Orthorhombic Er3NiB5P2 from first principles

The starting structure is that of Y3MnB7 (Cmcm), with Y replaced by Er, Mn replaced by Ni, and the B on one of its sites replaced by P.

Method
VASP relaxed the atoms and the lattice in PBE, with PBE PAW potentials (B, P, Ni_pv, Er_3), a 520 eV cutoff, Gaussian smearing of 0.1 eV and 8×8×3 k-points along the computed cell's own vectors. The spins are collinear and spin–orbit coupling is left out, so no moment has an orbital part. An atom's moment is the part within a sphere round it, so the atoms' moments needn't add up to the cell's.

Computing times, on virtual CPUs of a shared Intel Xeon server
Method | k-points | Work | Runs | Total CPU time
PBE (VASP) | 8×8×3 | 1 cell of 22 atoms, relaxed | 4 | 3.2 h
A total includes any relaxation, mostly from another method's geometry, and further runs for band edges, spin states, other properties or references, whose cells and meshes can differ.

The 4f electrons of Er are frozen in the core, as in Er³⁺, so no computed moment includes theirs. By Hund's rules the free ion has 9 μB, from spin and orbit together, and a crystal's field can lower that. The PBE formation energy is against the pure elements, each relaxed by the same method, and has no fitted corrections. In a test on known compounds, such values lay typically 0.05 eV per atom from measured enthalpies, and over 0.18 in one case of ten. It doesn't show whether the crystal is stable against other compounds.

Results
Net spin moment of the 22-atom cell, without the 4f electrons of Er: PBE gives 0.00 μB
Formation energy: PBE gives −0.466 eV/atom
Volume: PBE gives 12.85 Å³ per atom

In PBE the state given has no atom with a moment of 0.1 μB or more, and no gap or one of under 0.1 eV. Its spins started with sizes of 1.5 μB on Ni. The crystal was first relaxed from a start with parallel spins, and one other pattern of signs was then tried at that geometry. That ended with much the same moments as the first. An order that wasn't tried may lie lower. The relaxation kept the symmetry of the atoms and their starting spins. Any distortions of under 0.02 Å were then averaged out.

Structure
The crystal is orthorhombic (Cmcm). Its 22-atom cell in fractional coordinates:
a, b, c = 3.44, 8.546, 9.816 Å; α, β, γ = 90°, 90°, 78.39°
B 0.7301 0.5397 0.0314
B 0.2699 0.4603 0.9686
B 0.7301 0.5397 0.4686
B 0.2699 0.4603 0.5314
B 0.6608 0.6784 0.3377
B 0.3392 0.3216 0.6623
B 0.6608 0.6784 0.1623
B 0.3392 0.3216 0.8377
B 0.4212 0.1576 0.25
B 0.5788 0.8424 0.75
P 0.5233 0.9535 0.3678
P 0.4767 0.0465 0.6322
P 0.5233 0.9535 0.1322
P 0.4767 0.0465 0.8678
Ni 0.0967 0.8067 0.25
Ni 0.9033 0.1933 0.75
Er 0.8907 0.2186 0.0426
Er 0.1093 0.7814 0.9574
Er 0.8907 0.2186 0.4574
Er 0.1093 0.7814 0.5426
Er 0.262 0.4761 0.25
Er 0.738 0.5239 0.75

Spin moments in μB, without the 4f electrons of Er, in the same order of atoms:
PBE: 0.00 0.00 0.00 0.00 0.00 0.00 0.00 0.00 0.00 0.00 0.00 0.00 0.00 0.00 0.00 0.00 0.00 0.00 0.00 0.00 0.00 0.00